Relaxed structures: BiSbSTe2

In BiSbSTe2, every Sb atom was replaced by P, Sc or As. Each began in the structure of BiSbSTe2, and the atoms and the lattice relaxed within its symmetry.

BiSbSTe2 (R3m), relaxed in PBE+D3(BJ) (VASP):
{"group": "R3m", "cell": {"a": 4.194, "c": 29.137}, "sites": [["Bi", "3a", 0, 0, 0.3906], ["S", "3a", 0, 0, 0.998], ["Sb", "3a", 0, 0, 0.6089], ["Te", "3a", 0, 0, 0.2159], ["Te", "3a", 0, 0, 0.7866]]}

BiSbSTe2 (R3m), relaxed in LDA (GPAW):
{"group": "R3m", "cell": {"a": 4.156, "c": 28.673}, "sites": [["Bi", "3a", 0, 0, 0.3907], ["S", "3a", 0, 0, 0.998], ["Sb", "3a", 0, 0, 0.6087], ["Te", "3a", 0, 0, 0.2155], ["Te", "3a", 0, 0, 0.787]]}

BiSbSTe2 (R3m), relaxed in r2SCAN+rVV10 (VASP):
{"group": "R3m", "cell": {"a": 4.21, "c": 30.215}, "sites": [["Bi", "3a", 0, 0, 0.3892], ["S", "3a", 0, 0, 0.9982], ["Sb", "3a", 0, 0, 0.6103], ["Te", "3a", 0, 0, 0.2199], ["Te", "3a", 0, 0, 0.7823]]}

BiPSTe2 (R3m), unstable to distortion according to a learned potential, relaxed in LDA (CP2K):
{"group": "R3m", "cell": {"a": 3.979, "c": 28.433}, "sites": [["Bi", "3a", 0, 0, 0.6125], ["P", "3a", 0, 0, 0.3905], ["S", "3a", 0, 0, 0.009], ["Te", "3a", 0, 0, 0.2123], ["Te", "3a", 0, 0, 0.7757]]}

BiScSTe2 (R3m), relaxed in PBE+D3(BJ) (VASP):
{"group": "R3m", "cell": {"a": 4.044, "c": 29.08}, "sites": [["Bi", "3a", 0, 0, 0.6066], ["S", "3a", 0, 0, 0.0111], ["Sc", "3a", 0, 0, 0.3908], ["Te", "3a", 0, 0, 0.2097], ["Te", "3a", 0, 0, 0.7819]]}

BiScSTe2 (R3m), relaxed in LDA (CP2K):
{"group": "R3m", "cell": {"a": 4.023, "c": 28.856}, "sites": [["Bi", "3a", 0, 0, 0.6065], ["S", "3a", 0, 0, 0.012], ["Sc", "3a", 0, 0, 0.3904], ["Te", "3a", 0, 0, 0.21], ["Te", "3a", 0, 0, 0.781]]}

BiAsSTe2 (R3m), relaxed in PBE+D3(BJ) (VASP):
{"group": "R3m", "cell": {"a": 4.073, "c": 28.567}, "sites": [["As", "3a", 0, 0, 0.3919], ["Bi", "3a", 0, 0, 0.6112], ["S", "3a", 0, 0, 0.0058], ["Te", "3a", 0, 0, 0.2115], ["Te", "3a", 0, 0, 0.7796]]}

BiAsSTe2 (R3m), relaxed in LDA (GPAW):
{"group": "R3m", "cell": {"a": 4.035, "c": 28.178}, "sites": [["As", "3a", 0, 0, 0.3919], ["Bi", "3a", 0, 0, 0.6111], ["S", "3a", 0, 0, 0.0059], ["Te", "3a", 0, 0, 0.2113], ["Te", "3a", 0, 0, 0.7798]]}

BiAsSTe2 (R3m), relaxed in r2SCAN+rVV10 (VASP):
{"group": "R3m", "cell": {"a": 4.086, "c": 29.696}, "sites": [["As", "3a", 0, 0, 0.6096], ["Bi", "3a", 0, 0, 0.3875], ["S", "3a", 0, 0, 0.9947], ["Te", "3a", 0, 0, 0.2243], ["Te", "3a", 0, 0, 0.7839]]}

BiAsSTe2 (R3m), held on the lattice of BiSbSTe2, relaxed in PBE+D3(BJ) (VASP):
{"group": "R3m", "cell": {"a": 4.194, "c": 29.137}, "sites": [["As", "3a", 0, 0, 0.6097], ["Bi", "3a", 0, 0, 0.3873], ["S", "3a", 0, 0, 0.9947], ["Te", "3a", 0, 0, 0.2242], ["Te", "3a", 0, 0, 0.7842]]}

BiAsSTe2 (R3m), held on the lattice of BiSbSTe2, relaxed in LDA (CP2K):
{"group": "R3m", "cell": {"a": 4.18, "c": 29.044}, "sites": [["As", "3a", 0, 0, 0.6106], ["Bi", "3a", 0, 0, 0.3869], ["S", "3a", 0, 0, 0.9943], ["Te", "3a", 0, 0, 0.2252], ["Te", "3a", 0, 0, 0.783]]}
